Relaxed structures: InBr3

In InBr3, a fraction x of the In atoms was replaced by Y. Every composition used one cell of 8 atoms with 2 of these sites, and the atoms and the lattice relaxed.

InBr3 (C2/m), relaxed in LDA (GPAW):
{"group": "C2/m", "cell": {"a": 6.63, "b": 11.473, "c": 6.494, "beta": 109.23}, "sites": [["Br", "4i", 0.2343, 0, 0.2537], ["Br", "8j", 0.2471, 0.172, 0.7501], ["In", "4g", 0, 0.1666, 0]]}

InBr3 (C2/m), relaxed in r2SCAN+rVV10 (our DFT code):
{"group": "C2/m", "cell": {"a": 6.729, "b": 11.647, "c": 6.683, "beta": 109.16}, "sites": [["Br", "4i", 0.2321, 0, 0.2478], ["Br", "8j", 0.2473, 0.1729, 0.7556], ["In", "4g", 0, 0.1665, 0]]}

InBr3 (C2/m), relaxed in SCAN+rVV10 (VASP):
{"group": "C2/m", "cell": {"a": 6.735, "b": 11.681, "c": 6.764, "beta": 109.68}, "sites": [["Br", "4i", 0.2331, 0, 0.246], ["Br", "8j", 0.2446, 0.1737, 0.7577], ["In", "4g", 0, 0.1665, 0]]}

YInBr6 (C2), relaxed in rVV10 (our DFT code):
{"group": "C2", "cell": {"a": 6.94, "b": 12.006, "c": 6.716, "beta": 109.88}, "sites": [["Br", "4c", 0.2387, 0.9957, 0.2579], ["Br", "4c", 0.2402, 0.8315, 0.7501], ["Br", "4c", 0.2474, 0.673, 0.2528], ["In", "2a", 0, 0.8335, 0], ["Y", "2a", 0, 0.166, 0]]}

YInBr6 (C2), relaxed in r2SCAN+D3(BJ) (our DFT code):
{"group": "C2", "cell": {"a": 6.913, "b": 11.962, "c": 6.779, "beta": 109.6}, "sites": [["Br", "4c", 0.231, 0.9942, 0.2498], ["Br", "4c", 0.2376, 0.8294, 0.7568], ["Br", "4c", 0.2458, 0.6766, 0.2459], ["In", "2a", 0, 0.8335, 0], ["Y", "2a", 0, 0.166, 0]]}

YInBr6 (C2), relaxed in LDA (GPAW):
{"group": "C2", "cell": {"a": 6.763, "b": 11.69, "c": 6.553, "beta": 109.74}, "sites": [["Br", "4c", 0.2361, 0.9949, 0.2577], ["Br", "4c", 0.2383, 0.8311, 0.7499], ["Br", "4c", 0.2468, 0.6743, 0.2528], ["In", "2a", 0, 0.8334, 0], ["Y", "2a", 0, 0.1661, 0]]}

YInBr6 (C2), relaxed in r2SCAN+rVV10 (our DFT code):
{"group": "C2", "cell": {"a": 6.888, "b": 11.922, "c": 6.738, "beta": 109.65}, "sites": [["Br", "4c", 0.2334, 0.9942, 0.2514], ["Br", "4c", 0.2379, 0.8303, 0.7552], ["Br", "4c", 0.2454, 0.6757, 0.2476], ["In", "2a", 0, 0.8335, 0], ["Y", "2a", 0, 0.166, 0]]}

YInBr6 (C2), relaxed in SCAN+rVV10 (VASP):
{"group": "C2", "cell": {"a": 6.886, "b": 11.919, "c": 6.74, "beta": 109.38}, "sites": [["Br", "4c", 0.2311, 0.9942, 0.2512], ["Br", "4c", 0.2386, 0.8299, 0.7554], ["Br", "4c", 0.2449, 0.6761, 0.2475], ["In", "2a", 0, 0.8334, 0], ["Y", "2a", 0, 0.1662, 0]]}

YBr3 (C2/m), relaxed in HSE06+D3 (VASP):
{"group": "C2/m", "cell": {"a": 7.151, "b": 12.363, "c": 7.024, "beta": 109.62}, "sites": [["Br", "4i", 0.2194, 0, 0.2433], ["Br", "8j", 0.2433, 0.1781, 0.7616], ["Y", "4g", 0, 0.1664, 0]]}

YBr3 (C2/m), relaxed in r2SCAN+D3(BJ) (our DFT code):
{"group": "C2/m", "cell": {"a": 7.104, "b": 12.272, "c": 6.824, "beta": 110.2}, "sites": [["Br", "4i", 0.228, 0, 0.2521], ["Br", "8j", 0.2434, 0.175, 0.7541], ["Y", "4g", 0, 0.1664, 0]]}

YBr3 (C2/m), relaxed in LDA (GPAW):
{"group": "C2/m", "cell": {"a": 6.949, "b": 11.984, "c": 6.591, "beta": 110.51}, "sites": [["Br", "4i", 0.2312, 0, 0.26], ["Br", "8j", 0.2421, 0.1738, 0.7478], ["Y", "4g", 0, 0.1665, 0]]}

YBr3 (C2/m), relaxed in SCAN+rVV10 (VASP):
{"group": "C2/m", "cell": {"a": 7.074, "b": 12.264, "c": 6.763, "beta": 110.26}, "sites": [["Br", "4i", 0.2311, 0, 0.253], ["Br", "8j", 0.2438, 0.1749, 0.7521], ["Y", "4g", 0, 0.1659, 0]]}
